Computed properties of TiTaNb2W4 (C2/m)

The starting structure is that of TaW (Cmmm), with 1/2 of the Ta replaced by Nb and 1/4 of the Ta replaced by Ti in one ordered arrangement.

We optimised the atoms and lattice with plane-wave r2SCAN, keeping the symmetry. For comparison we relaxed it with PBEsol.

Computing times, on virtual CPUs of a shared Intel Xeon server
Method | k-points | One run
r2SCAN | 8×8×7 | 4 min on 1 CPU
PBEsol | 8×8×7 | 2.1 min on 1 CPU
r2SCAN+SOC | 8×8×7 | 2.3 min on 6 CPUs
HSE06 | 7×7×6 | 2.6 min on 6 CPUs
One run is the wall time to compute the 8-atom cell from scratch, at fixed geometry with those k-points, plus any analysis of its bands, orbitals and charges, which differs between methods.

The resistivity is only the part that phonons cause in a perfect, ordered crystal, by the Boltzmann equation with harmonic phonons and no thermal expansion. In tests, half of 74 compounds measured 1.1 to 2 times r2SCAN's value, or 1.2 to 2.1 times PBEsol's, in part from their defects. A quarter measured more, carbides often several times as much, and a few about a third less than was computed. Spin-orbit coupling is left out, and can matter with Ta or W: in tests with Ta, W, Re, Ir and Pt, leaving it out put the resistivity 4 to 36% low. The mean over directions is the inverse of the mean conductivity, and is near a polycrystal's value.

The crystal is monoclinic (C2/m). Its primitive cell in POSCAR format:
TiTaNb2W4
1.0
2.7761 -4.5291 -0.0005
2.7761 4.5291 -0.0005
-1.9039 0 5.276
Ti Nb Ta W
1 2 1 4
Direct
0.5 0.5 0.5
0 0 0
0 0 0.5
0.5 0.5 0
0.4989 0.0015 0.7487
0.0015 0.4989 0.7487
0.5011 0.9985 0.2513
0.9985 0.5011 0.2513

Formation energy (eV/atom): r2SCAN gives −0.023, PBEsol gives −0.040
Volume per atom (Å³): r2SCAN gives 16.58, PBEsol gives 16.25
Resistivity from phonons at 300 K (mean over directions), in μΩ cm: r2SCAN gives 17.3, PBEsol gives 14.8
Bulk modulus (GPa): PBEsol gives 242

It has no band gap in r2SCAN, and the states at the Fermi level are mainly W d, Nb d and Ti d. It has none in HSE06 either.

At 0 K, r2SCAN finds no imaginary vibration in a supercell of 64 atoms.